Relaxed structures from a DFT study of interstitial H in GaP (F-43m)

They can include metastable forms and reference structures, such as a clean host or a free molecule. Learned potentials proposed many of the starting structures, and made any amorphous part.

A periodic cell (Ga27HP27, charge +1), relaxed in r2SCAN:
55
Lattice="-8.178 0 8.178 0 8.178 8.178 -8.178 8.178 0" pbc="T T T"
Ga -5.444 2.727 2.725
Ga -8.16 5.449 2.722
Ga -0.302 3.043 3.014
P -4.071 4.083 4.084
P -6.783 6.803 4.078
P -9.548 9.516 4.117
Ga -5.435 0.009 5.441
Ga -8.16 2.727 5.445
Ga -10.883 5.45 5.436
Ga -5.43 5.447 5.453
Ga -8.12 8.175 5.454
Ga -2.715 8.175 5.459
Ga -10.894 10.918 5.465
Ga -5.431 10.885 5.461
P -6.791 4.078 6.811
P -9.504 6.806 6.789
P -4.075 6.81 6.818
P -12.211 9.524 6.787
P -6.794 9.544 6.821
P -9.525 12.271 6.828
Ga -13.526 10.929 8.105
Ga -13.615 5.441 8.176
Ga -8.13 5.471 8.159
Ga -10.852 8.171 8.159
Ga -5.436 8.176 8.175
Ga -0.034 8.16 8.162
Ga -8.163 10.906 8.183
Ga -2.738 10.884 8.16
Ga -10.895 13.635 8.184
P -14.746 9.361 9.389
P -9.556 4.118 9.488
P -12.202 6.778 9.509
P -6.797 6.82 9.54
P -9.521 9.537 9.538
P -4.082 9.542 9.538
P -12.247 12.263 9.549
P -6.798 12.267 9.54
P -9.531 14.993 9.552
H -15.32 10.227 10.322
Ga -10.892 5.461 10.914
Ga -5.434 5.468 10.887
Ga -13.506 8.085 10.931
Ga -8.162 8.183 10.903
Ga -2.733 8.18 10.888
Ga -10.88 10.9 10.899
P -9.524 6.821 12.27
P -12.241 9.538 12.265
P -6.8 9.54 12.267
P -14.961 12.315 12.318
P -9.52 12.262 12.261
P -12.253 14.991 12.266
Ga -16.353 13.676 13.677
P -9.527 9.544 14.989
P -12.252 12.271 14.98
P -14.965 15.012 15.012

A periodic cell (Ga27HP27, charge -1), relaxed in r2SCAN:
55
Lattice="-8.178 0 8.178 0 8.178 8.178 -8.178 8.178 0" pbc="T T T"
Ga -2.761 2.765 0.006
Ga -5.479 5.477 0.012
Ga -2.741 0.048 2.733
Ga -5.468 2.745 2.736
Ga -0.037 2.748 2.744
Ga -8.194 5.471 2.727
Ga -2.746 5.468 2.738
Ga -5.473 8.198 2.734
P -4.106 4.103 4.105
P -6.836 6.832 4.093
P -9.551 9.549 4.104
Ga -2.761 8.209 5.45
Ga -5.474 0.044 5.465
Ga -2.739 2.739 5.462
Ga -8.205 2.762 5.452
Ga -5.471 5.472 5.464
Ga -0.046 5.47 5.468
Ga -8.201 8.184 5.487
Ga -5.471 10.929 5.46
P -6.833 4.105 6.824
P -9.549 6.808 6.843
P -4.105 6.837 6.822
P -12.277 9.549 6.826
P -9.553 12.276 6.827
P -6.823 9.523 6.856
Ga -8.207 0.035 8.182
Ga -5.461 2.74 8.167
Ga -8.146 5.502 8.238
Ga -2.732 5.471 8.156
Ga -5.491 8.141 8.245
Ga -10.903 8.188 8.19
Ga -8.194 10.893 8.193
P -15.015 9.57 9.55
P -4.107 9.563 9.546
P -12.227 12.245 9.463
P -6.833 12.284 9.548
P -9.564 15.018 9.545
P -9.561 4.108 9.55
P -12.29 6.831 9.553
P -9.527 9.521 9.567
P -6.718 6.722 9.673
Ga -8.143 8.142 10.904
Ga -10.933 10.931 10.914
Ga -13.366 13.368 11.188
H -12.387 12.372 12.162
P -9.569 6.835 12.283
P -12.297 9.555 12.269
P -6.836 9.568 12.281
P -15.088 12.246 12.332
P -9.549 12.289 12.257
P -12.247 15.098 12.313
Ga -10.951 13.629 13.606
P -9.574 9.575 14.995
P -12.302 12.295 15.014
P -15.022 15.019 14.999

A periodic cell (Ga27HP27, atomic moments summing to 0.5 μB), relaxed in r2SCAN:
55
Lattice="-8.178 0 8.178 0 8.178 8.178 -8.178 8.178 0" pbc="T T T"
Ga -5.428 2.739 2.736
Ga -8.15 5.466 2.723
Ga -10.878 8.201 2.727
Ga -0.23 2.953 2.988
P -4.066 4.095 4.102
P -6.791 6.837 4.086
P -9.58 9.556 4.162
Ga -10.878 5.463 5.45
Ga -5.434 5.467 5.448
Ga -8.152 2.734 5.452
Ga -13.611 8.18 5.455
Ga -8.15 8.199 5.459
Ga -10.918 10.903 5.493
P -6.79 4.1 6.817
P -9.511 6.823 6.815
P -4.063 6.822 6.816
P -12.25 9.531 6.823
P -6.79 9.551 6.824
P -9.525 12.272 6.821
Ga -5.376 2.762 8.134
Ga -10.874 2.722 8.18
Ga -13.6 5.446 8.174
Ga -8.146 5.468 8.182
Ga -10.884 8.179 8.182
Ga -5.425 8.188 8.179
Ga -8.161 10.916 8.183
Ga -10.872 13.649 8.187
P -14.708 9.304 9.284
P -9.543 4.125 9.531
P -12.214 6.781 9.538
P -6.788 6.827 9.544
P -9.519 9.543 9.542
P -4.065 9.552 9.544
P -12.238 12.284 9.546
P -6.788 12.272 9.544
P -9.506 15.017 9.545
H -15.644 10.045 10.217
Ga -10.883 5.453 10.911
Ga -13.536 8.121 10.909
Ga -8.159 8.187 10.91
Ga -10.88 10.912 10.901
Ga -13.607 13.646 10.902
P -9.516 6.816 12.27
P -12.242 9.542 12.262
P -6.79 9.544 12.271
P -14.955 12.302 12.301
P -9.514 12.276 12.266
P -12.238 15.004 12.263
Ga -10.878 8.184 13.626
Ga -13.607 10.899 13.632
Ga -16.338 13.631 13.636
P -9.507 9.538 14.993
P -12.233 12.26 14.988
P -14.96 14.959 14.965
Ga -16.327 16.298 16.286

A periodic cell (Ga27HP27, charge +1), relaxed in r2SCAN:
55
Lattice="-8.178 0 8.178 0 8.178 8.178 -8.178 8.178 0" pbc="T T T"
Ga -0.023 2.745 2.729
P -4.07 4.094 4.05
P -6.87 6.87 4.038
P -9.57 9.559 4.082
Ga -5.166 5.8 5.148
Ga -0.016 5.46 5.447
Ga -5.475 10.919 5.444
Ga -2.733 2.743 5.465
Ga -8.213 8.215 5.458
H -6.339 4.587 5.985
P -9.566 6.824 6.795
P -12.28 9.542 6.801
P -6.84 9.558 6.806
P -9.555 12.278 6.816
P -4.085 6.851 6.861
P -7.034 3.887 6.957
Ga -8.253 5.497 8.207
Ga -10.916 8.188 8.169
Ga -5.502 8.216 8.185
Ga -0.028 8.164 8.177
Ga -13.608 10.862 8.207
Ga -8.199 10.912 8.176
Ga -2.778 10.915 8.188
Ga -10.907 13.615 8.189
P -9.573 4.091 9.54
P -12.289 6.828 9.524
P -6.832 6.815 9.533
P -15.035 9.548 9.531
P -9.555 9.543 9.535
P -12.289 12.268 9.539
P -6.838 12.28 9.529
P -4.13 9.554 9.56
P -9.569 14.996 9.555
Ga -10.898 5.481 10.867
Ga -5.472 5.46 10.902
Ga -13.643 8.221 10.862
Ga -8.195 8.181 10.895
Ga -2.757 8.191 10.909
Ga -10.922 10.902 10.894
Ga -5.506 10.926 10.903
Ga -8.208 13.609 10.891
P -9.558 6.822 12.266
P -12.29 9.549 12.263
P -6.843 9.54 12.272
P -15.013 12.277 12.26
P -9.572 12.263 12.27
P -12.29 14.998 12.264
Ga -10.922 8.191 13.618
Ga -5.475 8.179 13.628
Ga -8.307 10.805 13.603
Ga -10.934 13.634 13.624
P -9.614 9.506 15.023
P -12.291 12.273 14.987
P -15.017 14.999 14.99
Ga -13.65 13.641 16.343

A periodic cell (Ga27HP27, atomic moments summing to 0.5 μB), relaxed in r2SCAN:
55
Lattice="-8.178 0 8.178 0 8.178 8.178 -8.178 8.178 0" pbc="T T T"
Ga -5.439 5.436 0.009
Ga -5.413 2.749 2.74
Ga -8.133 5.483 2.733
Ga -10.869 8.201 2.733
P -4.046 4.113 4.092
P -6.764 6.842 4.087
P -9.506 9.561 4.095
Ga -8.134 8.2 5.444
Ga -8.142 2.746 5.459
Ga -10.882 5.471 5.463
Ga -5.41 5.479 5.454
Ga -13.609 8.179 5.463
Ga -10.876 10.922 5.457
Ga -5.433 10.908 5.475
Ga -8.146 13.613 5.485
P -6.777 4.114 6.817
P -9.495 6.824 6.798
P -4.043 6.842 6.809
P -6.788 9.547 6.833
P -12.248 9.553 6.81
P -9.517 12.257 6.845
Ga -10.909 8.143 8.118
Ga -10.866 2.746 8.186
Ga -8.143 5.475 8.184
Ga -16.323 8.2 8.186
Ga -5.402 8.201 8.178
Ga -13.601 10.923 8.182
Ga -8.157 10.883 8.205
Ga -10.867 13.66 8.177
P -9.5 4.107 9.545
P -12.253 6.8 9.525
P -6.759 6.828 9.538
P -14.953 9.557 9.546
P -12.245 12.306 9.535
P -4.053 9.562 9.553
P -6.799 12.261 9.559
P -9.505 15.012 9.551
P -9.673 9.393 9.71
H -10.595 8.621 10.591
Ga -10.861 5.48 10.903
Ga -8.089 8.143 10.947
Ga -13.572 8.201 10.897
Ga -16.318 10.923 10.908
Ga -13.603 13.647 10.919
Ga -10.912 11.01 10.954
P -9.485 6.796 12.301
P -12.24 9.569 12.285
P -6.773 9.555 12.279
P -14.96 12.273 12.282
P -9.494 12.309 12.288
P -12.235 15.01 12.273
Ga -10.854 8.202 13.619
P -9.502 9.562 14.997
P -12.237 12.271 15.002
P -14.967 14.996 15.012

A periodic cell (Ga27HP27, charge -1), relaxed in r2SCAN:
55
Lattice="-8.178 0 8.178 0 8.178 8.178 -8.178 8.178 0" pbc="T T T"
Ga -8.142 5.428 2.721
Ga -10.873 8.161 2.717
Ga -5.41 2.719 2.754
P -4.002 4.136 4
P -6.782 6.796 4.088
P -9.506 9.52 4.086
Ga -2.727 2.747 5.403
Ga -10.872 5.438 5.447
Ga -5.383 5.403 5.409
Ga -8.15 8.154 5.447
Ga -2.698 8.166 5.494
Ga -8.143 13.61 5.474
P -6.773 4.075 6.777
P -9.513 6.797 6.8
P -4.058 6.789 6.815
P -12.235 9.535 6.778
P -6.784 9.514 6.822
P -9.509 12.236 6.807
Ga -13.597 10.891 8.14
Ga -10.863 2.692 8.177
Ga -13.605 5.44 8.178
Ga -8.165 5.45 8.186
Ga -5.405 8.147 8.178
Ga -16.323 8.154 8.169
Ga -10.874 8.159 8.172
Ga -8.155 10.891 8.18
Ga -10.868 13.606 8.17
P -9.469 4.008 9.509
P -12.279 6.83 9.517
P -6.742 6.769 9.513
P -14.951 9.52 9.527
P -4.058 9.522 9.535
P -9.541 9.558 9.519
P -12.235 12.238 9.533
P -6.78 12.243 9.532
P -9.507 14.968 9.537
H -9.484 6.732 9.727
Ga -10.659 5.632 10.707
Ga -8.292 8.013 10.77
Ga -13.611 8.165 10.905
Ga -16.312 10.865 10.899
Ga -10.879 10.893 10.905
Ga -13.587 13.605 10.894
P -6.835 9.482 12.177
P -12.234 9.516 12.279
P -14.963 12.249 12.267
P -9.511 12.245 12.267
P -12.238 14.975 12.263
P -9.514 6.806 12.37
Ga -5.447 8.2 13.588
Ga -13.602 10.886 13.634
Ga -8.111 10.866 13.593
P -9.496 9.531 14.989
P -12.231 12.246 15.001
P -14.947 14.981 14.982

A periodic cell (Ga64HP64, charge +1), relaxed in r2SCAN:
129
Lattice="-10.904 0 10.904 0 10.904 10.904 -10.904 10.904 0" pbc="T T T"
Ga -5.46 2.731 2.729
Ga -8.175 5.455 2.729
Ga -2.759 5.492 2.741
Ga -10.896 8.178 2.727
Ga -5.43 8.162 2.738
Ga -8.077 10.818 2.755
Ga -0.329 3.055 3.037
P -4.094 4.093 4.093
P -6.813 6.818 4.093
P -9.532 9.542 4.088
P -12.306 12.248 4.133
Ga -13.623 8.176 5.447
Ga -8.175 2.73 5.454
Ga -2.758 2.743 5.492
Ga -10.898 5.453 5.452
Ga -5.454 5.459 5.459
Ga -0.009 5.5 5.501
Ga -8.173 8.178 5.459
Ga -2.726 8.188 5.461
Ga -10.874 10.904 5.47
Ga -5.445 10.904 5.46
Ga -8.17 13.611 5.468
P -6.812 4.092 6.818
P -9.537 6.816 6.818
P -4.086 6.819 6.819
P -12.259 9.542 6.807
P -6.811 9.543 6.818
P -14.994 12.259 6.819
P -9.534 12.27 6.828
P -12.266 15 6.83
Ga -8.172 0.002 8.17
Ga -10.897 2.727 8.176
Ga -5.432 2.738 8.165
Ga -8.173 5.457 8.179
Ga -2.727 5.463 8.189
Ga -16.349 8.177 8.176
Ga -10.898 8.182 8.177
Ga -5.449 8.18 8.18
Ga -0.001 8.183 8.183
Ga -13.615 10.906 8.178
Ga -8.169 10.902 8.184
Ga -2.726 10.904 8.179
Ga -10.902 13.633 8.188
Ga -8.173 16.349 8.181
P -9.536 4.087 9.543
P -12.261 6.813 9.535
P -6.812 6.817 9.543
P -14.976 9.536 9.533
P -9.534 9.541 9.54
P -4.087 9.544 9.543
P -17.675 12.257 9.508
P -12.263 12.269 9.546
P -6.809 12.268 9.541
P -14.989 14.998 9.546
P -9.538 14.995 9.546
P -12.261 17.725 9.549
Ga -8.089 2.756 10.83
Ga -10.876 5.478 10.896
Ga -5.448 5.46 10.906
Ga -13.616 8.181 10.902
Ga -8.169 8.185 10.902
Ga -2.728 8.182 10.904
Ga -16.33 10.901 10.897
Ga -10.896 10.905 10.903
Ga -5.453 10.903 10.903
Ga -0.041 10.864 10.866
Ga -13.626 13.633 10.907
Ga -8.175 13.628 10.903
Ga -2.747 13.612 10.896
Ga -10.902 16.358 10.909
Ga -5.455 16.351 10.902
Ga -8.172 19.072 10.903
P -20.219 12.078 12.092
P -12.311 4.138 12.233
P -14.993 6.82 12.255
P -9.537 6.829 12.27
P -17.67 9.501 12.251
P -12.263 9.546 12.267
P -6.809 9.541 12.269
P -14.987 12.268 12.269
P -9.537 12.268 12.268
P -4.098 12.271 12.27
P -17.711 14.994 12.273
P -12.264 14.995 12.27
P -6.817 14.995 12.267
P -14.988 17.722 12.268
P -9.536 17.721 12.269
P -12.267 20.445 12.276
H -20.871 12.936 12.997
Ga -8.172 5.471 13.613
Ga -10.903 8.19 13.632
Ga -5.448 8.179 13.629
Ga -13.626 10.906 13.633
Ga -8.174 10.905 13.628
Ga -2.743 10.904 13.614
Ga -16.347 13.63 13.63
Ga -10.9 13.631 13.631
Ga -13.627 16.359 13.63
P -12.265 6.828 14.999
P -14.989 9.544 14.996
P -9.537 9.546 14.995
P -17.708 12.268 14.994
P -12.264 12.269 14.995
P -6.816 12.268 14.995
P -20.424 15.043 15.044
P -14.986 14.991 14.991
P -9.537 14.994 14.994
P -17.714 17.717 14.993
P -12.258 17.72 14.99
P -14.988 20.445 14.993
Ga -8.172 8.184 16.35
Ga -10.902 10.908 16.357
Ga -5.454 10.903 16.351
Ga -13.626 13.63 16.359
Ga -16.348 16.354 16.352
P -12.261 9.546 17.724
P -14.988 12.268 17.723
P -9.536 12.269 17.72
P -17.715 14.994 17.714
P -12.258 14.99 17.719
P -20.429 17.737 17.738
P -14.986 17.718 17.716
P -17.713 20.442 17.719
Ga -16.355 13.63 19.08
Ga -13.623 16.353 19.076
P -12.266 12.274 20.445
P -14.99 14.995 20.441
P -17.713 17.716 20.44
P -20.434 20.442 20.443

A periodic cell (Ga64HP64, charge -1), relaxed in r2SCAN:
129
Lattice="-10.904 0 10.904 0 10.904 10.904 -10.904 10.904 0" pbc="T T T"
Ga -5.458 5.459 0
Ga -8.18 8.181 0.006
Ga -5.453 8.18 2.725
Ga -8.174 10.904 2.728
P -4.09 4.089 4.09
P -6.816 6.814 4.088
P -9.541 9.54 4.088
P -12.264 12.264 4.088
Ga -5.442 0.03 5.444
Ga -0.028 5.443 5.448
Ga -13.624 8.179 5.449
Ga -5.453 10.903 5.449
Ga -8.177 2.724 5.452
Ga -5.453 5.452 5.452
Ga -8.178 8.177 5.451
Ga -2.726 8.176 5.452
Ga -10.902 10.903 5.455
Ga -13.628 13.628 5.454
Ga -8.179 13.624 5.451
P -6.814 4.088 6.815
P -9.54 6.814 6.814
P -4.09 6.813 6.815
P -12.268 9.544 6.815
P -6.815 9.539 6.814
P -14.982 12.274 6.818
P -9.545 12.268 6.816
P -12.274 14.981 6.818
Ga -8.184 0.029 8.185
Ga -5.452 2.727 8.179
Ga -2.728 5.449 8.178
Ga -13.628 5.458 8.171
Ga -8.177 5.452 8.177
Ga -10.904 8.18 8.176
Ga -5.452 8.177 8.176
Ga -0.034 8.181 8.187
Ga -13.634 10.899 8.189
Ga -8.18 10.904 8.176
Ga -10.902 13.631 8.191
Ga -5.459 13.627 8.17
P -9.54 4.089 9.54
P -12.266 6.818 9.54
P -6.814 6.813 9.54
P -14.993 9.527 9.54
P -9.541 9.54 9.539
P -4.089 9.539 9.54
P -12.264 12.26 9.546
P -6.819 12.267 9.54
P -14.99 14.988 9.543
P -9.531 14.987 9.547
P -17.716 12.272 9.552
P -12.275 17.712 9.553
Ga -5.451 5.449 10.902
Ga -10.905 5.457 10.902
Ga -13.623 8.187 10.911
Ga -8.177 8.177 10.904
Ga -16.343 10.898 10.9
Ga -10.902 10.9 10.916
Ga -5.457 10.905 10.9
Ga -19.08 13.628 10.905
Ga -13.627 13.625 10.906
Ga -8.189 13.619 10.914
Ga -10.901 16.342 10.904
Ga -13.628 19.078 10.905
P -12.269 4.089 12.264
P -14.993 6.817 12.267
P -9.547 6.818 12.264
P -17.718 9.545 12.267
P -12.247 9.526 12.287
P -6.819 9.548 12.262
P -9.529 12.244 12.287
P -20.446 12.264 12.269
P -14.987 12.26 12.269
P -4.09 12.268 12.263
P -17.714 14.979 12.259
P -12.263 14.984 12.271
P -6.818 14.993 12.266
P -14.979 17.712 12.257
P -9.544 17.717 12.266
P -12.264 20.444 12.269
Ga -10.903 2.729 13.63
Ga -8.18 5.443 13.601
Ga -13.631 5.456 13.628
Ga -5.439 8.181 13.595
Ga -13.618 10.9 13.631
Ga -2.728 10.904 13.629
Ga -16.342 13.631 13.632
Ga -10.901 13.617 13.632
Ga -5.457 13.633 13.626
Ga -13.63 16.342 13.633
Ga -8.18 16.356 13.629
Ga -10.903 19.077 13.63
Ga -10.85 8.207 13.684
Ga -8.205 10.85 13.682
P -17.673 17.68 14.896
P -12.269 6.818 14.985
P -14.994 9.539 14.993
P -12.246 12.244 15.003
P -17.717 12.268 14.989
P -6.818 12.271 14.983
P -20.445 14.996 14.992
P -14.986 14.987 15.003
P -9.54 14.992 14.993
P -12.267 17.717 14.989
P -14.995 20.445 14.989
P -9.433 9.437 15.101
Ga -10.851 10.85 16.328
Ga -13.618 13.619 16.344
Ga -16.38 16.379 16.366
Ga -10.904 16.356 16.353
Ga -18.792 18.79 16.643
H -17.809 17.787 17.629
P -12.272 9.547 17.714
P -14.992 12.267 17.714
P -9.549 12.271 17.715
P -17.725 14.975 17.713
P -12.267 14.992 17.716
P -14.975 17.723 17.71
P -20.539 17.678 17.763
P -17.682 20.539 17.754
Ga -13.633 10.906 19.075
Ga -10.906 13.632 19.077
Ga -19.071 16.379 19.06
Ga -16.386 19.067 19.051
P -12.271 12.269 20.443
P -15 14.997 20.437
P -20.449 20.444 20.44
P -17.727 17.725 20.463
Ga -10.904 10.904 21.804
Ga -13.636 13.635 21.802

A periodic cell (Ga64HP64, atomic moments summing to 0.5 μB), relaxed in r2SCAN:
129
Lattice="-10.904 0 10.904 0 10.904 10.904 -10.904 10.904 0" pbc="T T T"
Ga -5.449 2.725 2.722
Ga -8.175 5.45 2.724
Ga -10.9 8.178 2.723
P -4.085 4.087 4.085
P -6.808 6.812 4.082
P -9.537 9.539 4.086
P -12.265 12.265 4.084
Ga -5.45 0 5.448
Ga -8.175 2.724 5.449
Ga -2.722 2.725 5.448
Ga -5.448 5.45 5.448
Ga -8.168 8.178 5.44
Ga -10.9 10.907 5.444
Ga -5.452 10.898 5.452
Ga -8.18 13.623 5.455
P -6.812 4.087 6.812
P -9.527 6.8 6.787
P -4.082 6.812 6.809
P -12.278 9.546 6.79
P -6.816 9.535 6.815
P -14.989 12.265 6.812
P -9.543 12.257 6.82
P -12.265 14.994 6.81
Ga -10.942 8.13 8.099
Ga -8.176 -0.002 8.176
Ga -5.45 2.724 8.175
Ga -8.177 5.449 8.176
Ga -2.724 5.45 8.175
Ga -5.442 8.178 8.168
Ga -13.63 10.901 8.177
Ga -8.186 10.885 8.187
Ga -10.899 13.635 8.168
Ga -5.455 13.623 8.179
P -9.538 4.085 9.537
P -12.281 6.794 9.519
P -6.791 6.802 9.527
P -14.99 9.538 9.537
P -4.087 9.539 9.538
P -17.715 12.264 9.537
P -12.28 12.291 9.527
P -6.819 12.258 9.542
P -14.992 14.991 9.539
P -9.538 14.991 9.538
P -12.265 17.716 9.538
P -9.707 9.376 9.702
H -10.601 8.539 10.579
Ga -10.901 -0.001 10.901
Ga -13.626 2.726 10.904
Ga -8.176 2.723 10.9
Ga -16.35 5.453 10.904
Ga -10.897 5.457 10.896
Ga -8.109 8.132 10.938
Ga -19.079 8.177 10.901
Ga -13.617 8.18 10.895
Ga -2.723 8.178 10.9
Ga -16.352 10.903 10.9
Ga -5.446 10.907 10.9
Ga -10.945 10.989 10.945
Ga -13.638 13.636 10.907
Ga -8.168 13.636 10.899
Ga -16.349 16.347 10.905
Ga -10.901 16.356 10.9
P -12.261 4.092 12.26
P -14.982 6.816 12.26
P -9.521 6.793 12.28
P -17.713 9.537 12.263
P -6.794 9.545 12.275
P -12.278 9.556 12.278
P -20.443 12.265 12.265
P -14.994 12.265 12.269
P -9.527 12.292 12.279
P -4.084 12.265 12.265
P -17.717 14.985 12.267
P -12.265 14.993 12.264
P -6.81 14.994 12.265
P -14.989 17.716 12.263
P -9.538 17.716 12.265
P -12.265 20.443 12.265
Ga -10.905 2.726 13.625
Ga -13.625 5.452 13.625
Ga -16.349 8.174 13.624
Ga -10.896 8.18 13.617
Ga -19.08 10.9 13.624
Ga -13.642 10.9 13.642
Ga -8.178 10.9 13.628
Ga -2.725 10.902 13.628
Ga -16.358 13.625 13.632
Ga -10.908 13.636 13.636
Ga -19.08 16.337 13.641
Ga -13.63 16.354 13.629
Ga -16.35 19.074 13.634
P -12.26 6.816 14.983
P -14.996 9.536 14.997
P -9.537 9.538 14.99
P -17.722 12.259 14.995
P -12.268 12.265 14.994
P -6.813 12.264 14.988
P -20.447 14.981 14.998
P -14.993 14.988 14.992
P -9.538 14.99 14.991
P -17.718 17.712 14.993
P -12.264 17.716 14.988
P -14.992 20.441 14.99
Ga -13.624 8.174 16.349
Ga -10.905 16.346 16.347
Ga -13.637 19.074 16.347
Ga -10.904 5.453 16.35
Ga -10.901 10.903 16.353
Ga -13.632 13.625 16.357
Ga -16.357 16.351 16.356
Ga -19.079 19.08 16.354
P -12.263 9.537 17.714
P -14.995 12.259 17.721
P -9.537 12.264 17.715
P -17.721 14.987 17.721
P -12.267 14.985 17.716
P -20.444 17.717 17.715
P -14.994 17.712 17.718
P -17.716 20.444 17.715
Ga -10.902 8.177 19.079
Ga -13.625 10.9 19.08
Ga -10.901 13.626 19.079
Ga -13.642 16.335 19.079
Ga -19.081 16.357 19.08
Ga -16.355 19.08 19.078
P -12.265 12.265 20.443
P -14.999 14.982 20.446
P -17.715 17.717 20.443
P -20.443 20.442 20.443

A periodic cell (Ga64HP64, charge +1), relaxed in r2SCAN:
129
Lattice="-10.904 0 10.904 0 10.904 10.904 -10.904 10.904 0" pbc="T T T"
Ga -8.183 10.911 2.73
Ga -10.901 13.629 2.73
P -4.044 4.077 4.043
P -6.84 6.866 4.038
P -9.546 9.542 4.086
P -12.273 12.269 4.088
Ga -5.128 5.791 5.137
Ga -13.632 8.179 5.45
Ga -8.186 8.201 5.466
Ga -10.909 10.906 5.452
Ga -13.615 13.631 5.468
Ga -8.181 13.631 5.454
H -6.286 4.621 6.051
P -9.546 6.818 6.805
P -4.044 6.862 6.848
P -12.268 9.541 6.813
P -6.817 9.554 6.811
P -14.991 12.263 6.808
P -9.545 12.266 6.812
P -12.258 14.995 6.812
P -7.019 3.881 6.991
Ga -8.248 5.487 8.231
Ga -10.906 8.183 8.177
Ga -5.477 8.204 8.184
Ga -13.625 10.904 8.178
Ga -8.183 10.911 8.178
Ga -2.736 10.908 8.178
Ga -16.32 13.564 8.232
Ga -10.901 13.628 8.178
Ga -5.458 13.633 8.178
Ga -13.61 16.334 8.186
Ga -8.181 16.352 8.178
Ga -10.902 19.074 8.178
P -12.268 6.816 9.535
P -6.816 6.814 9.536
P -14.994 9.543 9.533
P -9.54 9.542 9.537
P -4.093 9.541 9.545
P -12.266 12.269 9.538
P -6.817 12.265 9.541
P -14.994 14.991 9.54
P -9.545 14.992 9.541
P -12.271 17.719 9.544
P -9.568 4.079 9.559
P -17.734 12.245 9.556
Ga -8.181 2.728 10.911
Ga -5.456 5.45 10.902
Ga -10.912 5.46 10.906
Ga -13.626 8.186 10.893
Ga -8.181 8.181 10.902
Ga -2.733 8.175 10.908
Ga -16.351 10.901 10.904
Ga -10.904 10.905 10.901
Ga -5.456 10.908 10.907
Ga -0.004 10.903 10.905
Ga -13.627 13.628 10.903
Ga -8.182 13.628 10.896
Ga -2.738 13.63 10.902
Ga -10.905 16.354 10.904
Ga -8.181 19.073 10.9
P -12.257 4.078 12.253
P -14.991 6.819 12.251
P -9.54 6.815 12.263
P -12.267 9.544 12.262
P -6.817 9.54 12.264
P -17.734 9.556 12.251
P -20.449 12.266 12.266
P -14.995 12.269 12.263
P -9.542 12.269 12.263
P -4.095 12.269 12.276
P -17.719 14.993 12.264
P -12.27 14.993 12.264
P -6.818 14.995 12.255
P -15 17.714 12.264
P -9.544 17.718 12.272
P -12.271 20.444 12.268
Ga -13.589 5.466 13.583
Ga -8.177 5.455 13.627
Ga -16.346 8.222 13.581
Ga -10.9 8.184 13.622
Ga -5.455 8.178 13.628
Ga -13.63 10.909 13.622
Ga -8.181 10.903 13.621
Ga -2.732 10.901 13.634
Ga -16.356 13.632 13.628
Ga -10.909 13.629 13.622
Ga -5.477 13.633 13.616
Ga -8.185 16.334 13.613
Ga -13.633 16.355 13.627
Ga -10.912 19.08 13.633
P -12.259 6.816 14.987
P -14.995 9.55 14.988
P -9.54 9.54 14.989
P -17.722 12.272 14.99
P -12.272 12.268 14.988
P -6.821 12.266 14.995
P -20.442 14.994 14.99
P -14.994 14.993 14.991
P -9.547 14.989 14.994
P -17.719 17.719 14.991
P -12.272 17.716 14.993
P -15 20.444 14.994
Ga -13.596 8.213 16.34
Ga -10.928 10.883 16.34
Ga -8.277 13.536 16.333
Ga -8.178 8.177 16.352
Ga -16.356 10.917 16.352
Ga -5.457 10.901 16.354
Ga -13.633 13.631 16.353
Ga -21.799 16.359 16.352
Ga -16.358 16.356 16.355
Ga -10.912 16.354 16.353
P -12.267 9.542 17.729
P -9.592 12.218 17.733
P -14.996 12.272 17.719
P -17.721 14.993 17.717
P -12.27 14.992 17.716
P -20.442 17.718 17.718
P -14.994 17.72 17.715
P -17.721 20.444 17.716
Ga -10.924 13.626 19.084
Ga -13.632 16.359 19.077
Ga -16.357 19.082 19.077
Ga -19.089 21.791 19.082
P -14.994 14.995 20.44
P -17.721 17.719 20.439
P -12.278 12.263 20.45
P -20.451 20.437 20.45
Ga -16.358 16.358 21.796

A periodic cell (Ga27HP27, charge +1), relaxed in r2SCAN:
55
Lattice="-8.178 0 8.178 0 8.178 8.178 -8.178 8.178 0" pbc="T T T"
Ga -2.728 5.451 2.729
Ga -5.412 8.118 2.828
Ga -0.151 2.916 2.868
P -4.086 4.082 4.08
P -6.831 6.787 4.116
P -9.528 9.515 4.074
Ga -2.713 2.742 5.438
Ga -5.465 0.016 5.459
Ga -5.442 5.443 5.453
Ga -10.908 5.456 5.452
Ga -0.006 5.451 5.452
Ga -8.168 8.175 5.471
Ga -2.727 8.159 5.45
Ga -5.442 10.886 5.477
P -6.839 4.101 6.798
P -9.561 6.829 6.815
P -4.089 6.803 6.815
P -6.815 9.537 6.826
P -12.251 9.566 6.798
P -9.533 12.26 6.813
Ga -5.399 2.836 8.12
Ga -0.107 8.118 8.135
Ga -2.73 5.443 8.168
Ga -8.173 5.487 8.159
Ga -10.913 8.194 8.188
Ga -5.451 8.172 8.175
Ga -8.18 10.903 8.183
Ga -2.757 10.886 8.161
Ga -5.466 13.629 8.189
H -14.05 8.721 8.592
P -9.554 4.097 9.488
P -6.818 6.821 9.541
P -14.921 9.414 9.468
P -9.541 9.54 9.545
P -4.101 9.538 9.54
P -6.82 12.261 9.545
P -12.265 6.803 9.553
P -12.254 12.278 9.563
P -9.57 14.965 9.557
Ga -5.44 5.484 10.895
Ga -8.181 8.181 10.905
Ga -2.749 8.174 10.891
Ga -10.895 10.899 10.907
Ga -5.459 10.903 10.904
Ga -8.181 13.618 10.905
P -9.537 6.804 12.262
P -12.254 9.544 12.284
P -6.82 9.54 12.265
P -14.949 12.272 12.276
P -9.549 12.268 12.272
P -12.272 15.006 12.283
Ga -8.184 10.9 13.617
P -9.559 9.545 14.977
P -12.274 12.278 14.996
P -15.008 14.981 14.991
